Relaxed structures: SrO4

Shear strain was applied to SrO4 between [100] and [010]. The strain is the decrease of the right angle between them, in hundredths of a radian. Only the atoms relaxed in the strained cells.

SrO4 (C2/c), relaxed in LDA (GPAW):
{"group": "C2/c", "cell": {"a": 4.787, "b": 7.768, "c": 6.178, "beta": 92.78}, "sites": [["O", "8f", 0.0742, 0.1665, 0.1616], ["O", "8f", 0.1051, 0.4617, 0.5486], ["Sr", "4e", 0, 0.1517, 0.75]]}

SrO4 (C2/c), relaxed in OFR2 (VASP):
{"group": "C2/c", "cell": {"a": 4.866, "b": 7.919, "c": 6.332, "beta": 93.18}, "sites": [["O", "8f", 0.0783, 0.164, 0.1631], ["O", "8f", 0.1076, 0.4618, 0.5486], ["Sr", "4e", 0, 0.1515, 0.75]]}

SrO4 (C2/c), +1.2% shear strain between [100] and [010], relaxed in r2SCAN (VASP):
{"group": "P-1", "cell": {"a": 4.649, "b": 4.699, "c": 6.362, "alpha": 91.88, "beta": 91.83, "gamma": 116.69}, "sites": [["O", "2i", 0.0898, 0.7619, 0.8357], ["O", "2i", 0.2391, 0.9114, 0.6627], ["O", "2i", 0.3574, 0.4308, 0.4504], ["O", "2i", 0.4329, 0.3582, 0.951], ["Sr", "2i", 0.151, 0.8452, 0.2498]]}

SrO4 (C2/c), +1.2% shear strain between [100] and [010], relaxed in PBEsol (VASP):
{"group": "P-1", "cell": {"a": 4.63, "b": 4.68, "c": 6.305, "alpha": 91.88, "beta": 91.83, "gamma": 116.81}, "sites": [["O", "2i", 0.087, 0.7576, 0.8343], ["O", "2i", 0.2437, 0.9135, 0.6641], ["O", "2i", 0.3541, 0.4304, 0.4534], ["O", "2i", 0.4335, 0.3551, 0.954], ["Sr", "2i", 0.1479, 0.8475, 0.2499]]}

SrO4 (C2/c), +1.2% shear strain between [100] and [010], relaxed in LDA (SIESTA):
{"group": "P-1", "cell": {"a": 4.52, "b": 4.568, "c": 6.174, "alpha": 90.96, "beta": 90.92, "gamma": 117.04}, "sites": [["O", "2i", 0.0911, 0.7566, 0.839], ["O", "2i", 0.2445, 0.9094, 0.6596], ["O", "2i", 0.3546, 0.432, 0.4504], ["O", "2i", 0.4346, 0.3552, 0.9516], ["Sr", "2i", 0.1488, 0.8467, 0.25]]}

SrO4 (C2/c), +2.4% shear strain between [100] and [010], relaxed in r2SCAN (VASP):
{"group": "P-1", "cell": {"a": 4.624, "b": 4.724, "c": 6.362, "alpha": 91.91, "beta": 91.8, "gamma": 116.69}, "sites": [["O", "2i", 0.0903, 0.7626, 0.8349], ["O", "2i", 0.2397, 0.9119, 0.662], ["O", "2i", 0.3569, 0.4297, 0.4501], ["O", "2i", 0.4342, 0.3586, 0.9514], ["Sr", "2i", 0.1489, 0.843, 0.2498]]}

SrO4 (C2/c), +3.6% shear strain between [100] and [010], relaxed in r2SCAN (VASP):
{"group": "P-1", "cell": {"a": 4.599, "b": 4.75, "c": 6.362, "alpha": 91.93, "beta": 91.77, "gamma": 116.7}, "sites": [["O", "2i", 0.0907, 0.763, 0.8342], ["O", "2i", 0.2404, 0.9125, 0.6614], ["O", "2i", 0.3564, 0.4287, 0.4499], ["O", "2i", 0.4356, 0.3589, 0.952], ["Sr", "2i", 0.1467, 0.841, 0.2498]]}

SrO4 (C2/c), +3.6% shear strain between [100] and [010], relaxed in PBEsol (VASP):
{"group": "P-1", "cell": {"a": 4.58, "b": 4.73, "c": 6.305, "alpha": 91.93, "beta": 91.78, "gamma": 116.83}, "sites": [["O", "2i", 0.0874, 0.7589, 0.8326], ["O", "2i", 0.2453, 0.9143, 0.6626], ["O", "2i", 0.3531, 0.4278, 0.453], ["O", "2i", 0.4368, 0.356, 0.9548], ["Sr", "2i", 0.1431, 0.8429, 0.2497]]}

SrO4 (C2/c), +3.6% shear strain between [100] and [010], relaxed in LDA (GPAW):
{"group": "P-1", "cell": {"a": 4.489, "b": 4.636, "c": 6.177, "alpha": 91.55, "beta": 91.4, "gamma": 116.7}, "sites": [["O", "2i", 0.0932, 0.7606, 0.836], ["O", "2i", 0.242, 0.9088, 0.6595], ["O", "2i", 0.3554, 0.4298, 0.4503], ["O", "2i", 0.437, 0.3577, 0.953], ["Sr", "2i", 0.1459, 0.8425, 0.2496]]}

SrO4 (C2/c), +3.6% shear strain between [100] and [010], relaxed in OFR2 (VASP):
{"group": "P-1", "cell": {"a": 4.575, "b": 4.724, "c": 6.331, "alpha": 91.74, "beta": 91.59, "gamma": 116.9}, "sites": [["O", "2i", 0.0865, 0.7592, 0.8344], ["O", "2i", 0.2443, 0.916, 0.6609], ["O", "2i", 0.3529, 0.4271, 0.4506], ["O", "2i", 0.4347, 0.3554, 0.9528], ["Sr", "2i", 0.1449, 0.8422, 0.2498]]}
